Crystal record: Sc5SiSeS4 (C2/m)

Sc5SiSeS4 was derived from Sc5SiSe5 (C2/m) by replacing 80% of the Se by S in an ordered pattern.

VASP relaxed the cell in r2SCAN, with PBE PAW potentials (Si, S, Sc_sv, Se), a 450 eV cutoff, Gaussian smearing of 0.1 eV. A copy was also relaxed with PBEsol (VASP) and the machine-learned potential MACE-MPA-0.

Computing times, on virtual CPUs of a shared AMD EPYC server
Method | k-points | One run
r2SCAN (VASP) | 7×7×5 | not given
r2SCAN (GPAW) | 7×7×5 | 35 min on 8 CPUs
PBEsol (VASP) | 7×7×5 | not given
OFR2 (VASP) | 7×7×5 | not given
MACE-MPA-0 | n/a | under 1 s on 1 CPU
One run is the wall time to compute the 11-atom cell from scratch, at fixed geometry with those k-points, plus any analysis of its bands, orbitals and charges, which differs between methods.

The formation energy's elemental references include the S8 molecule. The density of states is a broadened average over interpolated bands, and can be 20% or more from the value at the Fermi level itself.

Property | Method and value
Formation energy (eV/atom) | r2SCAN gives −1.918, PBEsol gives −1.744, MACE-MPA-0 gives −1.665
Volume per atom (Å³) | r2SCAN gives 20.28, PBEsol gives 19.44, MACE-MPA-0 gives 20.12
Bulk modulus (GPa) | MACE-MPA-0 gives 69
Density of states within 0.4 eV of E_F (states/eV per atom) | r2SCAN gives 0.21, PBEsol gives 0.21

It has no band gap in r2SCAN, and the states at the Fermi level are mainly Sc d.

At 0 K, MACE-MPA-0 finds no imaginary vibration in a supercell of 44 atoms.

The crystal is monoclinic (C2/m). Its primitive cell in POSCAR format:
Sc5SiSeS4
1.0
5.9559 -2.6277 -0.0123
5.9559 2.6277 -0.0123
-2.3747 0 7.1318
Si Sc Se S
1 5 1 4
Direct
0.5 0.5 0
0 0 0
0.3311 0.3311 0.6673
0.6689 0.6689 0.3327
0.3365 0.3365 0.1678
0.6635 0.6635 0.8322
0.5 0.5 0.5
0.1723 0.1723 0.3305
0.8277 0.8277 0.6695
0.1707 0.1707 0.8412
0.8293 0.8293 0.1588